Relaxed structures: Ga5P2As3

In Ga5P2As3, every Ga atom was replaced by Al or In. Each began in the structure of Ga5P2As3, and the atoms and the lattice relaxed within its symmetry.

In5P2As3 (Imm2), relaxed in r2SCAN (VASP):
{"group": "Imm2", "cell": {"a": 4.262, "b": 21.319, "c": 6.022}, "sites": [["As", "2a", 0, 0, 0.2503], ["As", "4d", 0, 0.3973, 0.2496], ["In", "2b", 0, 0.5, 0.0063], ["In", "4d", 0, 0.1029, 0.0062], ["In", "4d", 0, 0.297, 0.9909], ["P", "4d", 0, 0.2015, 0.2499]]}

In5P2As3 (Imm2), relaxed in PBEsol (VASP):
{"group": "Imm2", "cell": {"a": 4.247, "b": 21.245, "c": 6.001}, "sites": [["As", "2a", 0, 0, 0.7499], ["As", "4d", 0, 0.3971, 0.7505], ["In", "2b", 0, 0.5, 0.9933], ["In", "4d", 0, 0.1031, 0.9935], ["In", "4d", 0, 0.2968, 0.0095], ["P", "4d", 0, 0.2016, 0.7499]]}

Al5P2As3 (Imm2), held on the lattice of Ga5P2As3, relaxed in r2SCAN (VASP):
{"group": "Imm2", "cell": {"a": 3.946, "b": 19.739, "c": 5.575}, "sites": [["Al", "2b", 0, 0.5, 0.0061], ["Al", "4d", 0, 0.1031, 0.0065], ["Al", "4d", 0, 0.2969, 0.9908], ["As", "2a", 0, 0, 0.2503], ["As", "4d", 0, 0.3972, 0.2498], ["P", "4d", 0, 0.2016, 0.2498]]}

Al5P2As3 (Imm2), held on the lattice of Ga5P2As3, relaxed in PBEsol (VASP):
{"group": "Imm2", "cell": {"a": 3.939, "b": 19.7, "c": 5.564}, "sites": [["Al", "2b", 0, 0.5, 0.9933], ["Al", "4d", 0, 0.1033, 0.9932], ["Al", "4d", 0, 0.2967, 0.0099], ["As", "2a", 0, 0, 0.7498], ["As", "4d", 0, 0.3969, 0.7504], ["P", "4d", 0, 0.2017, 0.75]]}
